Computed properties of Y3Ag4InS8 (C2/m)

The starting structure is a calculated one from the Alexandria database (agm004718321).

Method
The geometry is from PBEsol (our DFT code, 420 eV cutoff) under symmetry constraints. Single-point runs followed with the hybrid HSE06 (our DFT code) and r2SCAN (VASP). Values from the machine-learned potential MACE-MPA-0 follow a separate relaxation.

Computing times, on virtual CPUs of a shared Intel Xeon server
Method | k-points | One run
PBEsol (our DFT code) | 4×4×4 | 2.7 min on 1 CPU
r2SCAN (VASP) | 4×4×4 | not given
MGGAC (VASP) | 4×4×4 | not given
HSE06 (our DFT code) | 2×2×2 | 3 min on 1 CPU
MACE-MPA-0 | n/a | under 1 s on 1 CPU
One run is the wall time to compute the 16-atom cell from scratch, at fixed geometry with those k-points, plus any analysis of its bands, orbitals and charges, which differs between methods.

The formation energy's elemental references include the S8 molecule.

Structure
The crystal is monoclinic (C2/m). Its primitive cell in POSCAR format:
Y3Ag4InS8
1.0
6.9197 -3.9828 0.0221
6.9197 3.9828 0.0221
-4.7747 0 7.4037
S Y Ag In
8 3 4 1
Direct
0.1013 0.1013 0.311
0.8987 0.8987 0.6891
0.4027 0.4027 0.6885
0.5973 0.5973 0.3115
0.8887 0.4032 0.6883
0.1113 0.5968 0.3117
0.5968 0.1113 0.3117
0.4032 0.8887 0.6883
0 0 0.5
0 0.5 0.5
0.5 0 0.5
0 0 0
0.5 0.5 0
0 0.5 0
0.5 0 0
0.5 0.5 0.5

Y has 6 S at 2.69 to 2.72 Å; In has 6 S at 2.64 Å.

Properties
Band gap (eV): PBEsol gives 0.93, HSE06 gives 2.03, r2SCAN gives 1.42
Formation energy (eV/atom): PBEsol gives −1.059, MACE-MPA-0 gives −1.059
Volume per atom (Å³): PBEsol gives 25.56, MACE-MPA-0 gives 26.92
Bulk modulus (GPa): MACE-MPA-0 gives 49
Harmonic-mean electron mass (m_e): PBEsol gives 0.299, r2SCAN gives 0.323
Harmonic-mean hole mass (m_e): PBEsol gives 0.53, r2SCAN gives 0.57

In PBEsol the gap is direct; the valence edge is mainly S p; the conduction edge is mainly In s and Y d.

Stability
At 0 K, PBEsol finds almost no stiffness against one strain.